Monoclinic Ba2F2BrCl from first principles

Ba2F2BrCl was modelled from BaFCl (P4/nmm) by making a 2 + 2 superlattice of Cl and Br (100) planes.

VASP relaxed the cell in PBEsol, with PBE PAW potentials (F, Cl, Br, Ba_sv_GW), a 520 eV cutoff, Gaussian smearing of 0.02 eV. That geometry also served for the hybrid HSE06@PBE (GPAW). A copy was also relaxed with the machine-learned potential PET-MAD-S 1.6.

Computing times, on virtual CPUs of a shared server
Method | k-points | One run
PBEsol (VASP) | 6×4×3 | not given
HSE06@PBE (GPAW) | 3×2×2 | 2.1 min on 4 CPUs
PET-MAD-S 1.6 | n/a | under 1 s on 1 CPU
One run is the wall time to compute the 12-atom cell from scratch, at fixed geometry with those k-points, plus any analysis of its bands, orbitals and charges, which differs between methods.

The formation energy's elemental references include the Br2 molecule.

The crystal is monoclinic (P21/m). Its primitive cell in extended XYZ format, in Å:
12
Lattice="4.3979 0 0 0 7.2693 0.0072 0 0.0087 8.8054" pbc="T T T"
F 0 0.032 8.779
F 0 7.253 4.436
F 2.199 0.023 2.176
F 2.199 7.253 6.637
Br 0 2.579 2.196
Br 2.199 4.697 4.415
Cl 0 2.545 6.613
Cl 2.199 4.739 8.803
Ba 2.199 1.503 8.757
Ba 2.199 1.4 4.445
Ba 0 5.876 2.166
Ba 0 5.782 6.66

Property | PBEsol | HSE06@PBE | PET-MAD-S 1.6
Band gap (eV) | 4.81 | 6.19 | n/a
Formation energy (eV/atom) | −3.282 | n/a | −3.593
Volume per atom (Å³) | 23.46 | n/a | 24.49
Mean static permittivity | 9.2 | n/a | n/a
Bulk modulus (GPa) | 46 | n/a | 42

In PBEsol the gap is direct in this ordered cell; the valence edge is mainly Br p; the conduction edge is mainly Ba d.

A sample of this composition has been made, with a cell that fits P4/nmm (Jaaniso et al., 1992).

At 0 K, PBEsol finds no imaginary vibration at the zone centre.